Relaxed structures: WSiC2

In WSiC2, every Si atom was replaced by V, Ge or Ta. Each began in the structure of WSiC2, and the atoms and the lattice relaxed within its symmetry.

WVC2 (P-6m2), relaxed in r2SCAN:
{"group": "P-6m2", "cell": {"a": 3.534, "c": 4.189}, "sites": [["C", "1d", "1/3", "2/3", 0.5], ["C", "1e", "2/3", "1/3", 0], ["V", "1f", "2/3", "1/3", 0.5], ["W", "1c", "1/3", "2/3", 0]]}

WGeC2 (P3m1), relaxed in r2SCAN:
{"group": "P3m1", "cell": {"a": 3.183, "c": 5.705}, "sites": [["C", "1a", 0, 0, 0.3584], ["C", "1c", "2/3", "1/3", 0.8772], ["Ge", "1a", 0, 0, 0.9996], ["W", "1c", "2/3", "1/3", 0.5147]]}

WGeC2 (P3m1), relaxed in PBEsol:
{"group": "P3m1", "cell": {"a": 3.167, "c": 5.706}, "sites": [["C", "1a", 0, 0, 0.3579], ["C", "1c", "2/3", "1/3", 0.8759], ["Ge", "1a", 0, 0, 0.0002], ["W", "1c", "2/3", "1/3", 0.5159]]}

WTaC2 (P3m1), relaxed in r2SCAN:
{"group": "P3m1", "cell": {"a": 3.286, "c": 5.704}, "sites": [["C", "1a", 0, 0, 0.3711], ["C", "1c", "2/3", "1/3", 0.861], ["Ta", "1a", 0, 0, 0.0069], ["W", "1c", "2/3", "1/3", 0.511]]}

WTaC2 (P3m1), relaxed in PBEsol:
{"group": "P3m1", "cell": {"a": 3.267, "c": 5.688}, "sites": [["C", "1a", 0, 0, 0.3711], ["C", "1c", "2/3", "1/3", 0.8605], ["Ta", "1a", 0, 0, 0.0076], ["W", "1c", "2/3", "1/3", 0.5108]]}

WGeC2 (P3m1), held on the lattice of WSiC2, relaxed in r2SCAN:
{"group": "P3m1", "cell": {"a": 3.102, "c": 5.585}, "sites": [["C", "1a", 0, 0, 0.3533], ["C", "1c", "2/3", "1/3", 0.88], ["Ge", "1a", 0, 0, 0.0006], ["W", "1c", "2/3", "1/3", 0.5161]]}

WGeC2 (P3m1), held on the lattice of WSiC2, relaxed in PBEsol:
{"group": "P3m1", "cell": {"a": 3.088, "c": 5.582}, "sites": [["C", "1a", 0, 0, 0.3528], ["C", "1c", "2/3", "1/3", 0.8788], ["Ge", "1a", 0, 0, 0.0012], ["W", "1c", "2/3", "1/3", 0.5172]]}
